Relaxed structures: InVSe4

In InVSe4, the spins of the V atoms were started parallel, alternating in sign from one plane of V to the next, or absent. Indices refer to the conventional cell of the ordered crystal (P3m1). The atoms, the lattice and the sizes of the moments relaxed in each state.

InVSe4 (P3m1), spins ferromagnetic, relaxed in PBE+D3(BJ) (GPAW):
{"group": "P3m1", "cell": {"a": 3.494, "c": 24.429}, "sites": [["In", "1a", 0, 0, 0.2578], ["In", "1a", 0, 0, 0.9935], ["Se", "1a", 0, 0, 0.4422], ["Se", "1a", 0, 0, 0.5677], ["Se", "1b", "1/3", "2/3", 0.0683], ["Se", "1b", "1/3", "2/3", 0.9187], ["Se", "1c", "2/3", "1/3", 0.183], ["Se", "1c", "2/3", "1/3", 0.3326], ["Se", "1c", "2/3", "1/3", 0.6809], ["Se", "1c", "2/3", "1/3", 0.8064], ["V", "1a", 0, 0, 0.7442], ["V", "1b", "1/3", "2/3", 0.5048]]}

InVSe4 (P3m1), no spin, relaxed in PBE+D3(BJ) (GPAW):
{"group": "P3m1", "cell": {"a": 3.528, "c": 23.492}, "sites": [["In", "1a", 0, 0, 0], ["In", "1a", 0, 0, 0.2504], ["Se", "1a", 0, 0, 0.4375], ["Se", "1a", 0, 0, 0.5658], ["Se", "1b", "1/3", "2/3", 0.0809], ["Se", "1b", "1/3", "2/3", 0.9264], ["Se", "1c", "2/3", "1/3", 0.1695], ["Se", "1c", "2/3", "1/3", 0.324], ["Se", "1c", "2/3", "1/3", 0.6837], ["Se", "1c", "2/3", "1/3", 0.8119], ["V", "1a", 0, 0, 0.7484], ["V", "1b", "1/3", "2/3", 0.5014]]}
